Computed properties of Cd7ZnS4Te4 (R3m)

The starting structure is that of CdTe (F-43m), with 1/8 of the Cd replaced by Zn and 1/2 of the Te replaced by S in one ordered arrangement.

Structure relaxed by PBEsol in the program VASP. Relaxed separately: the machine-learned potential PET-OMat-S.

Computing times, on virtual CPUs of a shared server
Method | k-points | One run
PBEsol (VASP) | 6×6×6 | 2.9 min on 8 CPUs
PET-OMat-S | n/a | under 1 s on 1 CPU
One run is the wall time to compute the 16-atom cell from scratch, at fixed geometry with those k-points, plus any analysis of its bands, orbitals and charges, which differs between methods.

The formation energy's elemental references include the S8 molecule.

Formation energy (eV/atom): PBEsol gives −0.445, PET-OMat-S gives −0.501
Volume per atom (Å³): PBEsol gives 28.54, PET-OMat-S gives 30.23
Bulk modulus (GPa): PET-OMat-S gives 42

It has no band gap in PBEsol.

At 0 K, PET-OMat-S finds a vibration that is very soft or unstable.

The crystal is trigonal (R3m). Its primitive cell in extended XYZ format, in Å:
16
Lattice="0 0 -4.3072 0 3.7301 -2.1536 28.4178 1.2434 2.1536" pbc="T T T"
S 25.286 1.243 -2.154
S 22.43 2.487 0
S 19.195 3.73 -2.154
S 4.086 1.243 -2.154
Zn 24.742 2.487 0
Cd 27.799 1.243 -2.154
Cd 21.73 3.73 -2.154
Cd 18.477 1.243 -2.154
Cd 14.496 2.487 0
Cd 10.541 3.73 -2.154
Cd 6.592 1.243 -2.154
Cd 3.353 2.487 -4.307
Te 15.668 1.243 -2.154
Te 11.72 2.487 -4.307
Te 7.771 3.73 -2.154
Te 0.558 2.487 -4.307

Zn has 4 S at 2.31 to 2.55 Å.